Relaxed structures: Sr3P2O8

One point defect at a time was put into Sr3P2O8: P vacancy; Sr vacancy (6-fold site). The perfect cell has 52 atoms. Its lattice was held, and the atoms relaxed.

A neutral P vacancy in Sr3P2O8 (R-3m), 52-atom cell, spin-polarized, relaxed in r2SCAN (VASP):
{"group": "R3m", "cell": {"a": 10.787, "c": 19.819}, "sites": [["O", "3a", 0, 0, 0.4171], ["O", "3a", 0, 0, 0.669], ["O", "9b", 0.0033, 0.5017, 0.3284], ["O", "9b", 0.0858, 0.1715, 0.4332], ["O", "9b", 0.0903, 0.1806, 0.9], ["O", "9b", 0.1555, 0.0777, 0.5655], ["O", "9b", 0.1721, 0.3442, 0.0014], ["O", "9b", 0.1777, 0.0888, 0.0969], ["O", "18c", 0.0111, 0.2543, 0.7658], ["O", "18c", 0.091, 0.4154, 0.8976], ["P", "3a", 0, 0, 0.5916], ["P", "9b", 0.0009, 0.5004, 0.4056], ["P", "9b", 0.1691, 0.3381, 0.9244], ["Sr", "3a", 0, 0, 0.1943], ["Sr", "3a", 0, 0, 0.7926], ["Sr", "3a", 0, 0, 0.9982], ["Sr", "9b", 0.1673, 0.3346, 0.5391], ["Sr", "9b", 0.1703, 0.3405, 0.3321], ["Sr", "9b", 0.175, 0.3499, 0.1234]]}

A neutral P vacancy in Sr3P2O8 (R-3m), 52-atom cell, spin-polarized, relaxed in PBEsol (VASP):
{"group": "R3m", "cell": {"a": 10.748, "c": 19.743}, "sites": [["O", "3a", 0, 0, 0.1699], ["O", "3a", 0, 0, 0.917], ["O", "9b", 0.0035, 0.5018, 0.8276], ["O", "9b", 0.0856, 0.1713, 0.9335], ["O", "9b", 0.0895, 0.1789, 0.3996], ["O", "9b", 0.1571, 0.0785, 0.0653], ["O", "9b", 0.1721, 0.3441, 0.502], ["O", "9b", 0.176, 0.088, 0.5971], ["O", "18c", 0.0094, 0.2534, 0.2661], ["O", "18c", 0.0902, 0.4163, 0.3973], ["P", "3a", 0, 0, 0.0917], ["P", "9b", 0.0009, 0.5004, 0.9057], ["P", "9b", 0.169, 0.3381, 0.4242], ["Sr", "3a", 0, 0, 0.2927], ["Sr", "3a", 0, 0, 0.4981], ["Sr", "3a", 0, 0, 0.6941], ["Sr", "9b", 0.1672, 0.3345, 0.039], ["Sr", "9b", 0.1703, 0.3405, 0.8323], ["Sr", "9b", 0.1753, 0.3505, 0.6234]]}

A neutral Sr vacancy (6-fold site) in Sr3P2O8 (R-3m), 52-atom cell, spin-polarized, relaxed in r2SCAN (VASP):
{"group": "R-3m", "cell": {"a": 10.787, "c": 19.819}, "sites": [["O", "6c", 0, 0, 0.3294], ["O", "18h", 0.012, 0.506, 0.3312], ["O", "18h", 0.0779, 0.1558, 0.433], ["O", "18h", 0.0918, 0.1836, 0.8984], ["O", "36i", 0.0088, 0.2516, 0.7679], ["P", "6c", 0, 0, 0.4069], ["P", "18h", 0.0043, 0.5021, 0.4082], ["Sr", "6c", 0, 0, 0.2038], ["Sr", "9e", 0, 0.5, 0], ["Sr", "18h", 0.0031, 0.5016, 0.7915]]}

A neutral Sr vacancy (6-fold site) in Sr3P2O8 (R-3m), 52-atom cell, spin-polarized, relaxed in PBEsol (VASP):
{"group": "R-3m", "cell": {"a": 10.748, "c": 19.743}, "sites": [["O", "6c", 0, 0, 0.3289], ["O", "18h", 0.0128, 0.5064, 0.3306], ["O", "18h", 0.0788, 0.1575, 0.4335], ["O", "18h", 0.091, 0.182, 0.8979], ["O", "36i", 0.007, 0.2508, 0.7682], ["P", "6c", 0, 0, 0.4072], ["P", "18h", 0.0042, 0.5021, 0.4083], ["Sr", "6c", 0, 0, 0.2039], ["Sr", "9e", 0, 0.5, 0], ["Sr", "18h", 0.0036, 0.5018, 0.7915]]}
